Monoclinic Ba4PtAu from first principles

This crystal was modelled from Ba4PtPd (C2/m) by replacing Pd by Au.

Method
We optimised the atoms and lattice with plane-wave r2SCAN in our DFT code, keeping the symmetry. For comparison we relaxed it with PBEsol (our DFT code), the machine-learned potential PET-OMat-S and r2SCAN+rVV10 (our DFT code).

Computing times, on virtual CPUs of a shared AMD EPYC server
Method | k-points | One run
r2SCAN (our DFT code) | 8×5×8 | 2 min on 1 CPU
r2SCAN (VASP) | 8×5×8 | not given
PBEsol (our DFT code) | 8×5×8 | 85 s on 1 CPU
r2SCAN+rVV10 (our DFT code) | 8×5×8 | 1.9 min on 1 CPU
HSE06 (our DFT code) | 7×4×7 | 2.2 min on 8 CPUs
PET-OMat-S | n/a | under 1 s on 1 CPU
One run is the wall time to compute the 6-atom cell from scratch, at fixed geometry with those k-points, plus any analysis of its bands, orbitals and charges, which differs between methods.

The density of states is a broadened average over interpolated bands, and can be 20% or more from the value at the Fermi level itself.

Structure
The crystal is monoclinic (C2/m). Its primitive cell in POSCAR format:
Ba4PtAu
1.0
0 4.6505 0
-3.8021 0 7.1783
8.6255 -2.3252 0.0695
Au Ba Pt
1 4 1
Direct
0 0 0
0.1119 0.7651 0.2237
0.8881 0.2349 0.7763
0.3872 0.7095 0.7744
0.6128 0.2905 0.2256
0.5 0.5 0

Stability
At 0 K, PBEsol finds no imaginary vibration at the zone centre.

Properties
Property | r2SCAN | PBEsol | PET-OMat-S | r2SCAN+rVV10
Formation energy (eV/atom) | −0.648 | −0.547 | −0.580 | −0.595
Volume per atom (Å³) | 48.20 | 44.89 | 48.81 | 46.62
Bulk modulus (GPa) | n/a | n/a | 12 | n/a
Density of states at E_F (states/eV per atom) | 0.70 | 0.69 | n/a | 0.69
Highest phonon at Γ (cm⁻¹) | n/a | 103 | 93 | n/a

It has no band gap in r2SCAN. It has none in HSE06 either.